Computed properties of K2Nb2O3Se3 (R3m)

This crystal was built from Na2Ta2O3S3 (R3; itself made from LiNbO3 by substitution) by replacing Ta by Nb, then replacing S by Se, then replacing Na by K.

We optimised the atoms and lattice with plane-wave PBE, keeping the symmetry. For comparison we relaxed it with the machine-learned potential SevenNet-l3i5.

Computing times, on virtual CPUs of a shared Intel Xeon (Granite Rapids) server
Method | k-points | One run
PBE | 6×6×6 | 1.7 min on 1 CPU
SevenNet-l3i5 | n/a | under 1 s on 1 CPU
One run is the wall time to compute the 10-atom cell from scratch, at fixed geometry with those k-points, plus any analysis of its bands, orbitals and charges, which differs between methods.

An atom moved by 1.1 Å as the cell relaxed, so its bonds may not be those that it was built with. A machine-learned potential finds that this structure, once disturbed, distorts and gains at least 101 meV per atom. The relaxed crystal lies within 0.1 Å of the higher symmetry R-3m. In a test of crystals so near a higher symmetry, about one in twenty had stopped over 1 meV per atom short of its minimum.

Formation energy (eV/atom): PBE gives −1.477, SevenNet-l3i5 gives −1.484
Volume per atom (Å³): PBE gives 19.21, SevenNet-l3i5 gives 19.96

It has no band gap in PBE.

At 0 K, SevenNet-l3i5 finds it unstable, with imaginary vibration at the zone centre (down to 52i cm⁻¹).

The crystal is trigonal (R3m). Its primitive cell in POSCAR format:
K2Nb2O3Se3
1.0
3.1211 1.802 5.6921
-3.1211 1.802 5.6921
0 -3.6039 5.6921
O K Se Nb
3 2 3 2
Direct
0.2557 0.2557 0.7557
0.7557 0.2557 0.2557
0.2557 0.7557 0.2557
0.7558 0.7558 0.7558
0.255 0.255 0.255
0.256 0.7557 0.7557
0.7557 0.7557 0.256
0.7557 0.256 0.7557
0.0388 0.0388 0.0388
0.4724 0.4724 0.4724